NbSbBr (P-6m2)

NbSbBr was built from WPBr (P-6m2; itself made from WSe2 by substitution) by replacing P by Sb, then replacing W by Nb.

How was it computed?
The geometry is from rev-vdW-DF2 (VASP, 450 eV cutoff) under symmetry constraints.

Computing times, on virtual CPUs of a shared server
Method | k-points | One run
rev-vdW-DF2 (VASP) | 13×13×3 | 1.7 min on 4 CPUs
One run is the wall time to compute the 6-atom cell from scratch, at fixed geometry with those k-points, plus any analysis of its bands, orbitals and charges, which differs between methods.

The density of states is a broadened average over interpolated bands, and can be 20% or more from the value at the Fermi level itself. The formation energy's elemental references include the Br2 molecule.

Where are the atoms?
The crystal is hexagonal (P-6m2). Its primitive cell in POSCAR format:
NbSbBr
1.0
3.3012 0 0
-1.6506 2.8589 0
0 0 14.9588
Sb Br Nb
2 2 2
Direct
0.3333 0.6667 0.1463
0.3333 0.6667 0.8537
0 0 0.6261
0 0 0.3739
0.3333 0.6667 0.5
0 0 0

What does the calculation predict?
Method | Formation energy (eV/atom) | Volume per atom (Å³) | Density of states at E_F (states/eV per atom)
rev-vdW-DF2 | −0.409 | 23.53 | 0.69

It has no band gap in rev-vdW-DF2, and the states at the Fermi level are mainly Nb d.